Ca3Ag3PBi2 (P-6)

This crystal was modelled from Ca3Ag3PAs2 (P-6; itself made from CaAgAs by substitution) by replacing As by Bi.

Method
We optimised the atoms and lattice with plane-wave PBEsol, keeping the symmetry. For comparison we relaxed it with the machine-learned potential PET-OMat-S and r2SCAN+D3(BJ).

Computing times, on virtual CPUs of a shared Intel Xeon (Granite Rapids) server
Method | k-points | One run
PBEsol | 5×5×6 | 40 s on 1 CPU
r2SCAN+D3(BJ) | 5×5×6 | 57 s on 1 CPU
PET-OMat-S | n/a | under 1 s on 1 CPU
One run is the wall time to compute the 9-atom cell from scratch, at fixed geometry with those k-points, plus any analysis of its bands, orbitals and charges, which differs between methods.

The formation energy's elemental references include orthorhombic P.

Structure
The crystal is hexagonal (P-6). Its primitive cell in POSCAR format:
Ca3Ag3PBi2
1.0
3.6893 -6.39 0
3.6893 6.39 0
0 0 4.4312
P Ca Bi Ag
1 3 2 3
Direct
0 0 0
0.2286 0.3166 0.5
0.6834 0.9119 0.5
0.0881 0.7714 0.5
0.6667 0.3333 0.5
0.3333 0.6667 0
0.9126 0.3014 0
0.6986 0.6112 0
0.3888 0.0874 0

Properties
Method | Formation energy (eV/atom) | Volume per atom (Å³) | Bulk modulus (GPa) | Highest TO phonon at Γ (cm⁻¹)
PBEsol | −0.647 | 23.21 | 60 | 242
PET-OMat-S | −0.597 | 24.73 | 49 | 223
r2SCAN+D3(BJ) | −0.727 | 23.53 | 60 | 245

It has no band gap in PBEsol.

Stability
At 0 K, PBEsol finds no imaginary vibration at the zone centre.